Relaxed structures: Nb2CN

In Nb2CN, one N atom in 8 was replaced by O, S or Cl. All runs used one cell of 32 atoms, in which the atoms and the lattice relaxed.

O substituting for N in Nb2CN (Imm2), 1 in 8, relaxed in r2SCAN:
{"group": "Fmm2", "cell": {"a": 11.463, "b": 12.015, "c": 10.396}, "sites": [["C", "8b", 0.25, 0.25, 0.1638], ["C", "8c", 0, 0.1245, 0.4134], ["C", "8c", 0, 0.1249, 0.9154], ["C", "8d", 0.2489, 0, 0.1649], ["N", "4a", 0, 0, 0.6687], ["N", "8c", 0, 0.2492, 0.1684], ["N", "16e", 0.2499, 0.125, 0.9193], ["Nb", "8d", 0.1243, 0, 0.8335], ["Nb", "8d", 0.126, 0, 0.3355], ["Nb", "16e", 0.1243, 0.2499, 0.3332], ["Nb", "16e", 0.1254, 0.1248, 0.583], ["Nb", "16e", 0.1271, 0.1266, 0.0826], ["O", "4a", 0, 0, 0.1692]]}

O substituting for N in Nb2CN (Imm2), 1 in 8, relaxed in PBE:
{"group": "Fmm2", "cell": {"a": 11.495, "b": 12.034, "c": 10.413}, "sites": [["C", "8b", 0.25, 0.25, 0.1639], ["C", "8c", 0, 0.1245, 0.4136], ["C", "8c", 0, 0.125, 0.9154], ["C", "8d", 0.249, 0, 0.165], ["N", "4a", 0, 0, 0.6687], ["N", "8c", 0, 0.2492, 0.1683], ["N", "16e", 0.2499, 0.1251, 0.9192], ["Nb", "8d", 0.1243, 0, 0.8335], ["Nb", "8d", 0.126, 0, 0.3355], ["Nb", "16e", 0.1244, 0.2499, 0.3331], ["Nb", "16e", 0.1253, 0.1248, 0.5831], ["Nb", "16e", 0.1271, 0.1266, 0.0825], ["O", "4a", 0, 0, 0.1692]]}

S substituting for N in Nb2CN (Imm2), 1 in 8, relaxed in r2SCAN:
{"group": "Fmm2", "cell": {"a": 11.566, "b": 12.117, "c": 10.488}, "sites": [["C", "8b", 0.25, 0.25, 0.166], ["C", "8c", 0, 0.1252, 0.4155], ["C", "8c", 0, 0.1266, 0.9127], ["C", "8d", 0.2482, 0, 0.665], ["N", "4a", 0, 0, 0.6698], ["N", "8c", 0, 0.2491, 0.6681], ["N", "16e", 0.25, 0.1262, 0.4185], ["Nb", "8d", 0.1233, 0, 0.833], ["Nb", "8d", 0.1299, 0, 0.3433], ["Nb", "16e", 0.124, 0.2493, 0.3323], ["Nb", "16e", 0.1245, 0.124, 0.5845], ["Nb", "16e", 0.131, 0.1318, 0.0785], ["S", "4a", 0, 0, 0.1678]]}

S substituting for N in Nb2CN (Imm2), 1 in 8, relaxed in PBE:
{"group": "Fmm2", "cell": {"a": 11.595, "b": 12.133, "c": 10.502}, "sites": [["C", "8b", 0.25, 0.25, 0.1661], ["C", "8c", 0, 0.1252, 0.4157], ["C", "8c", 0, 0.1265, 0.9129], ["C", "8d", 0.2484, 0, 0.6651], ["N", "4a", 0, 0, 0.6698], ["N", "8c", 0, 0.2492, 0.668], ["N", "16e", 0.25, 0.1263, 0.4184], ["Nb", "8d", 0.1233, 0, 0.8332], ["Nb", "8d", 0.1299, 0, 0.3429], ["Nb", "16e", 0.1241, 0.2492, 0.3323], ["Nb", "16e", 0.1245, 0.124, 0.5845], ["Nb", "16e", 0.1308, 0.1317, 0.0786], ["S", "4a", 0, 0, 0.1677]]}

Cl substituting for N in Nb2CN (Imm2), 1 in 8, relaxed in r2SCAN:
{"group": "Fmm2", "cell": {"a": 11.586, "b": 12.11, "c": 10.47}, "sites": [["C", "8b", 0.25, 0.25, 0.1655], ["C", "8c", 0, 0.1246, 0.4145], ["C", "8c", 0, 0.1265, 0.9136], ["C", "8d", 0.2493, 0, 0.6652], ["Cl", "4a", 0, 0, 0.1678], ["N", "4a", 0, 0, 0.6698], ["N", "8c", 0, 0.2498, 0.1678], ["N", "16e", 0.25, 0.1263, 0.4186], ["Nb", "8d", 0.1232, 0, 0.8333], ["Nb", "8d", 0.1306, 0, 0.3441], ["Nb", "16e", 0.1239, 0.2491, 0.3323], ["Nb", "16e", 0.1244, 0.1241, 0.5844], ["Nb", "16e", 0.1318, 0.1324, 0.0783]]}

Cl substituting for N in Nb2CN (Imm2), 1 in 8, relaxed in PBE:
{"group": "Fmm2", "cell": {"a": 11.612, "b": 12.128, "c": 10.486}, "sites": [["C", "8b", 0.25, 0.25, 0.1656], ["C", "8c", 0, 0.1245, 0.4148], ["C", "8c", 0, 0.1266, 0.9137], ["C", "8d", 0.2495, 0, 0.6653], ["Cl", "4a", 0, 0, 0.1677], ["N", "4a", 0, 0, 0.6698], ["N", "8c", 0, 0.2499, 0.1677], ["N", "16e", 0.2499, 0.1264, 0.4185], ["Nb", "8d", 0.1233, 0, 0.8336], ["Nb", "8d", 0.1305, 0, 0.3438], ["Nb", "16e", 0.124, 0.249, 0.3322], ["Nb", "16e", 0.1244, 0.1241, 0.5844], ["Nb", "16e", 0.1316, 0.1322, 0.0783]]}
